Tetragonal W3IrPt2 from first principles

W3IrPt2 was modelled from Nb3IrPt2 (P4/mmm) by replacing Nb by W.

Method
Structure relaxed by r2SCAN in our DFT code. Relaxed separately: PBEsol (our DFT code).

Computing times, on virtual CPUs of a shared AMD EPYC server
Method | k-points | One run
r2SCAN (our DFT code) | 12×12×3 | 35 s on 1 CPU
PBEsol (our DFT code) | 12×12×3 | 32 s on 1 CPU
SCAN (GPAW) | 12×12×3 | not given
OFR2 (VASP) | 12×12×3 | not given
HSE06 (our DFT code) | 10×10×3 | 29 s on 4 CPUs
One run is the wall time to compute the 6-atom cell from scratch, at fixed geometry with those k-points, plus any analysis of its bands, orbitals and charges, which differs between methods.

The plasma energy is the unscreened one, from the bands' slopes on the Fermi surface, which was sampled on a fine grid of its own, and not on the k-mesh. It is not the plasmon's energy, which is shifted by transitions between bands. Among metals that have been measured, Drude fits to optical data mostly come within 10% of such values for simple and noble metals. They are up to about 40% lower for transition metals and their compounds, and lower still for strongly correlated ones. The mean over directions is a root mean square, and can be far from the value in any one direction: here the values in the basal plane and along c differ by a factor of up to 1.6. Spin-orbit coupling can matter with Ir, Pt and W: in tests on metals with 5d elements, it lowered the plasma energy by 5% typically and 17% at most. The resistivity is only the part that phonons cause in a perfect, ordered crystal, by the Boltzmann equation with harmonic phonons and no thermal expansion. In tests, half of 74 compounds measured 1.1 to 2 times r2SCAN's value, or 1.2 to 2.1 times PBEsol's, in part from their defects. A quarter measured more, carbides often several times as much, and a few about a third less than was computed. Spin-orbit coupling is left out, and can matter with Ir or Pt or W: in tests with Ta, W, Re, Ir and Pt, leaving it out put the resistivity 4 to 36% low. The mean over directions is the inverse of the mean conductivity, and is near a polycrystal's value.

Properties
Property | r2SCAN | PBEsol
Formation energy (eV/atom) | −0.206 | −0.233
Volume per atom (Å³) | 15.16 | 14.98
Resistivity from phonons at 300 K (mean over directions), in μΩ cm | n/a | 23.3
Drude plasma energy (mean over directions), in eV | 5.70 | 5.60

It has no band gap in r2SCAN, and the states at the Fermi level are mainly W d and Pt d. It has none in HSE06 either.

Stability
At 0 K, r2SCAN finds an imaginary vibration in a supercell of 432 atoms, which may only come from too few k-points, though PBEsol finds no imaginary vibration in a supercell of 300 atoms.

Structure
The crystal is tetragonal (P4/mmm). Its primitive cell in POSCAR format:
W3IrPt2
1.0
2.7337 0 0
0 2.7337 0
0 0 12.1741
W Ir Pt
3 1 2
Direct
0 0 0
0 0 0.3391
0 0 0.6609
0.5 0.5 0.5
0.5 0.5 0.1691
0.5 0.5 0.8309